Relaxed structures: CuGaSn3O8

One point defect at a time was put into CuGaSn3O8: O vacancy (site 2 of 6); O vacancy (site 4 of 6); Sn vacancy (site 1 of 2). The perfect cell has 26 atoms. Its lattice was held, and the atoms relaxed.

CuGaSn3O8 (Cm), relaxed in r2SCAN:
{"group": "Cm", "cell": {"a": 9.507, "b": 6.191, "c": 5.409, "beta": 97.55}, "sites": [["Cu", "2a", 0.338, 0, 0.9702], ["Ga", "2a", 0.204, 0.5, 0.0585], ["O", "2a", 0.1049, 0.5, 0.3406], ["O", "2a", 0.1059, 0, 0.3668], ["O", "2a", 0.3794, 0, 0.6117], ["O", "2a", 0.3972, 0.5, 0.661], ["O", "4b", 0.1156, 0.2617, 0.8554], ["O", "4b", 0.3681, 0.2908, 0.1422], ["Sn", "2a", 0.0202, 0, 0.0031], ["Sn", "4b", 0.4915, 0.243, 0.4964]]}

A neutral O vacancy (site 2 of 6) in CuGaSn3O8 (Cm), 26-atom cell, relaxed in r2SCAN:
25
Lattice="0 -6.1909 0 -3.9105 3.0955 -5.4588 5.5932 -3.0955 -5.2271" pbc="T T T"
O 2.444 -3.095 -8.832
O 2.459 -6.191 -8.718
Sn 1.248 -4.608 -8.021
Sn 1.248 -1.583 -8.021
O 0.071 -3.095 -7.467
O 0.205 0 -7.194
O -2.754 -1.43 -6.236
O -2.754 1.43 -6.236
O 2.112 -4.601 -6.094
O 2.112 -1.59 -6.094
Sn -3.668 -3.095 -5.479
Cu -0.671 -3.095 -5.548
Sn 1.027 -6.191 -5.3
Ga -2.029 0 -5.144
Cu 4.042 -6.191 -5.011
Ga 2.772 -3.095 -5.013
O -0.571 -4.896 -4.699
O -0.571 -1.295 -4.699
O 4.272 -8.01 -4.497
O 4.272 -4.371 -4.497
O 1.613 -3.095 -3.576
O 1.398 -6.191 -3.323
Sn 0.217 -4.503 -2.717
Sn 0.217 -1.688 -2.717
O -0.753 0 -1.822

A neutral O vacancy (site 2 of 6) in CuGaSn3O8 (Cm), 26-atom cell, relaxed in PBEsol:
25
Lattice="0 -6.1919 0 -3.9169 3.096 -5.4828 5.5847 -3.096 -5.2374" pbc="T T T"
O 2.44 -3.096 -8.855
O 2.459 -6.192 -8.746
Sn 1.233 -4.608 -8.045
Sn 1.233 -1.584 -8.045
O 0.05 -3.096 -7.458
O 0.181 0 -7.214
O -2.758 -1.428 -6.276
O -2.758 1.428 -6.276
O 2.119 -4.607 -6.122
O 2.119 -1.585 -6.122
Sn -3.666 -3.096 -5.503
Cu -0.66 -3.096 -5.543
Sn 1.033 -6.192 -5.32
Ga -2.04 0 -5.176
Cu 4.048 -6.192 -4.972
Ga 2.759 -3.096 -5.039
O -0.583 -4.886 -4.731
O -0.583 -1.306 -4.731
O 4.258 -8.005 -4.51
O 4.258 -4.379 -4.51
O 1.597 -3.096 -3.595
O 1.395 -6.192 -3.332
Sn 0.204 -4.508 -2.729
Sn 0.204 -1.683 -2.729
O -0.773 0 -1.822

A neutral O vacancy (site 4 of 6) in CuGaSn3O8 (Cm), 26-atom cell, relaxed in r2SCAN:
25
Lattice="0 -6.1909 0 -3.9105 3.0955 -5.4588 5.5932 -3.0955 -5.2271" pbc="T T T"
O 2.371 -3.095 -8.801
O 2.429 -6.191 -8.707
Sn 1.208 -4.618 -7.987
Sn 1.208 -1.573 -7.987
O 0.015 -3.095 -7.436
O -2.695 -1.464 -6.223
O -2.695 1.464 -6.223
O 2.113 -4.557 -6.056
O 2.113 -1.634 -6.056
Cu -0.723 -3.095 -5.543
Sn 0.933 -6.191 -5.445
Cu 4.104 -6.191 -5.447
Sn -3.7 -3.095 -5.435
Ga -2.082 0 -5.071
Ga 2.763 -3.095 -4.952
O -0.59 -4.891 -4.619
O -0.59 -1.3 -4.619
O 4.251 -7.988 -4.463
O 4.251 -4.394 -4.463
O 1.5 -6.191 -3.471
O 1.593 -3.095 -3.459
Sn 0.346 -4.607 -2.722
Sn 0.346 -1.584 -2.722
O -0.807 -3.095 -2.12
O -0.671 0 -1.835

A neutral O vacancy (site 4 of 6) in CuGaSn3O8 (Cm), 26-atom cell, relaxed in PBEsol:
25
Lattice="0 -6.1919 0 -3.9169 3.096 -5.4828 5.5847 -3.096 -5.2374" pbc="T T T"
O 2.357 -3.096 -8.824
O 2.432 -6.192 -8.738
Sn 1.187 -4.622 -8.014
Sn 1.187 -1.57 -8.014
O -0.012 -3.096 -7.436
O -2.688 -1.467 -6.259
O -2.688 1.467 -6.259
O 2.114 -4.565 -6.081
O 2.114 -1.627 -6.081
Cu -0.718 -3.096 -5.561
Sn 0.936 -6.192 -5.451
Sn -3.698 -3.096 -5.46
Cu 4.117 -6.192 -5.445
Ga -2.097 0 -5.099
Ga 2.75 -3.096 -4.974
O -0.601 -4.877 -4.645
O -0.601 -1.315 -4.645
O 4.239 -7.973 -4.487
O 4.239 -4.411 -4.487
O 1.504 -6.192 -3.474
O 1.586 -3.096 -3.466
Sn 0.333 -4.608 -2.728
Sn 0.333 -1.584 -2.728
O -0.829 -3.096 -2.097
O -0.691 0 -1.835

A neutral Sn vacancy (site 1 of 2) in CuGaSn3O8 (Cm), 26-atom cell, relaxed in r2SCAN:
25
Lattice="0 -6.1909 0 -3.9105 3.0955 -5.4588 5.5932 -3.0955 -5.2271" pbc="T T T"
O 2.441 -3.095 -9.035
O 2.493 -6.191 -8.758
Sn 1.372 -4.641 -8.184
Sn 1.372 -1.55 -8.184
O 0.197 0 -7.304
O 0.508 -3.095 -7.23
O -2.368 -1.612 -6.316
O -2.368 1.612 -6.316
O 2.268 -4.815 -5.999
O 2.268 -1.376 -5.999
Cu -1.421 -3.095 -5.531
Sn 0.759 0 -5.388
Cu 3.443 -6.191 -5.296
Ga -2.129 0 -5.311
Ga 2.893 -3.095 -4.798
O -0.612 -4.74 -4.653
O -0.612 -1.451 -4.653
O 4.042 -7.772 -4.368
O 4.042 -4.609 -4.368
O 1.46 -6.191 -3.492
O 1.469 -3.095 -3.515
Sn 0.349 -4.651 -2.575
Sn 0.349 -1.54 -2.575
O -0.788 0 -2.007
O -0.588 -3.095 -1.74

A neutral Sn vacancy (site 1 of 2) in CuGaSn3O8 (Cm), 26-atom cell, relaxed in PBEsol:
25
Lattice="0 -6.1919 0 -3.9169 3.096 -5.4828 5.5847 -3.096 -5.2374" pbc="T T T"
O 2.432 -3.096 -9.056
O 2.489 -6.192 -8.786
Sn 1.354 -4.643 -8.215
Sn 1.354 -1.549 -8.215
O 0.172 0 -7.33
O 0.498 -3.096 -7.237
O -2.372 -1.619 -6.338
O -2.372 1.619 -6.338
O 2.264 -4.808 -6.017
O 2.264 -1.384 -6.017
Cu -1.421 -3.096 -5.553
Sn 0.748 0 -5.404
Cu 3.434 -6.192 -5.311
Ga -2.142 0 -5.341
Ga 2.878 -3.096 -4.826
O -0.627 -4.734 -4.668
O -0.627 -1.458 -4.668
O 4.038 -7.773 -4.391
O 4.038 -4.611 -4.391
O 1.47 -6.192 -3.504
O 1.461 -3.096 -3.523
Sn 0.351 -4.653 -2.581
Sn 0.351 -1.539 -2.581
O -0.802 0 -2.018
O -0.58 -3.096 -1.715
